Relaxed structures: CdZnSeTe

The amount of Al in CdZnSeTe was varied, by putting it in place of one Zn atom in cells of 28 and 16 atoms. In each cell the atoms and the lattice relaxed.

Al substituting for Zn in CdZnSeTe (R3m), 14.3% Al, relaxed in PBE (GPAW):
{"group": "R3", "cell": {"a": 11.555, "c": 21.646}, "sites": [["Al", "3a", 0, 0, 0.0061], ["Cd", "3a", 0, 0, 0.4928], ["Cd", "9b", 0.0481, 0.8127, 0.1603], ["Cd", "9b", 0.1422, 0.4256, 0.4937], ["Se", "3a", 0, 0, 0.3698], ["Se", "9b", 0.0465, 0.815, 0.0359], ["Se", "9b", 0.1468, 0.4298, 0.3706], ["Te", "3a", 0, 0, 0.8831], ["Te", "9b", 0.045, 0.8078, 0.5478], ["Te", "9b", 0.1425, 0.4269, 0.8821], ["Zn", "9b", 0.0514, 0.8154, 0.6708], ["Zn", "9b", 0.1389, 0.432, 0.0049]]}

Al substituting for Zn in CdZnSeTe (R3m), 25% Al, spin-polarized, relaxed in PBE (GPAW):
{"group": "R3m", "cell": {"a": 8.791, "c": 21.604}, "sites": [["Al", "3a", 0, 0, 0.0056], ["Cd", "3a", 0, 0, 0.4935], ["Cd", "9b", 0.1697, 0.3393, 0.8273], ["Se", "3a", 0, 0, 0.3704], ["Se", "9b", 0.1704, 0.3408, 0.7026], ["Te", "3a", 0, 0, 0.8804], ["Te", "9b", 0.1675, 0.335, 0.215], ["Zn", "9b", 0.0067, 0.5034, 0.0052]]}
